Relaxed structures: BaNbNiAs2

In BaNbNiAs2, every Ni atom was replaced by Cu, Rh or Au. Each began in the structure of BaNbNiAs2, and the atoms and the lattice relaxed within its symmetry.

BaNbNiAs2 (I-4m2), relaxed in AM05 (VASP):
{"group": "I-4m2", "cell": {"a": 3.995, "c": 13.431}, "sites": [["As", "4e", 0, 0, 0.3609], ["Ba", "2a", 0, 0, 0], ["Nb", "2c", 0, 0.5, 0.25], ["Ni", "2d", 0, 0.5, 0.75]]}

BaNbCuAs2 (I-4m2), relaxed in PBEsol (our DFT code):
{"group": "I-4m2", "cell": {"a": 4.016, "c": 13.561}, "sites": [["As", "4e", 0, 0, 0.3627], ["Ba", "2a", 0, 0, 0], ["Cu", "2d", 0, 0.5, 0.75], ["Nb", "2c", 0, 0.5, 0.25]]}

BaNbCuAs2 (I-4m2), relaxed in AM05 (VASP):
{"group": "I-4m2", "cell": {"a": 4.019, "c": 13.592}, "sites": [["As", "4e", 0, 0, 0.3623], ["Ba", "2a", 0, 0, 0], ["Cu", "2d", 0, 0.5, 0.75], ["Nb", "2c", 0, 0.5, 0.25]]}

BaNbRhAs2 (I-4m2), relaxed in AM05 (VASP):
{"group": "I-4m2", "cell": {"a": 4.078, "c": 13.214}, "sites": [["As", "4e", 0, 0, 0.3638], ["Ba", "2a", 0, 0, 0], ["Nb", "2c", 0, 0.5, 0.25], ["Rh", "2d", 0, 0.5, 0.75]]}

BaNbAuAs2 (I-4m2), relaxed in PBEsol (our DFT code):
{"group": "I-4m2", "cell": {"a": 4.184, "c": 13.234}, "sites": [["As", "4e", 0, 0, 0.3666], ["Au", "2d", 0, 0.5, 0.75], ["Ba", "2a", 0, 0, 0], ["Nb", "2c", 0, 0.5, 0.25]]}

BaNbAuAs2 (I-4m2), relaxed in AM05 (VASP):
{"group": "I-4m2", "cell": {"a": 4.183, "c": 13.271}, "sites": [["As", "4e", 0, 0, 0.3659], ["Au", "2d", 0, 0.5, 0.75], ["Ba", "2a", 0, 0, 0], ["Nb", "2c", 0, 0.5, 0.25]]}

BaNbAuAs2 (I-4m2), held on the lattice of BaNbNiAs2, relaxed in r2SCAN (our DFT code):
{"group": "I-4m2", "cell": {"a": 4.028, "c": 13.705}, "sites": [["As", "4e", 0, 0, 0.3683], ["Au", "2d", 0, 0.5, 0.75], ["Ba", "2a", 0, 0, 0], ["Nb", "2c", 0, 0.5, 0.25]]}

BaNbAuAs2 (I-4m2), held on the lattice of BaNbNiAs2, relaxed in PBEsol (our DFT code):
{"group": "I-4m2", "cell": {"a": 3.992, "c": 13.412}, "sites": [["As", "4e", 0, 0, 0.3713], ["Au", "2d", 0, 0.5, 0.75], ["Ba", "2a", 0, 0, 0], ["Nb", "2c", 0, 0.5, 0.25]]}

BaNbAuAs2 (I-4m2), held on the lattice of BaNbNiAs2, relaxed in AM05 (VASP):
{"group": "I-4m2", "cell": {"a": 3.995, "c": 13.43}, "sites": [["As", "4e", 0, 0, 0.3707], ["Au", "2d", 0, 0.5, 0.75], ["Ba", "2a", 0, 0, 0], ["Nb", "2c", 0, 0.5, 0.25]]}
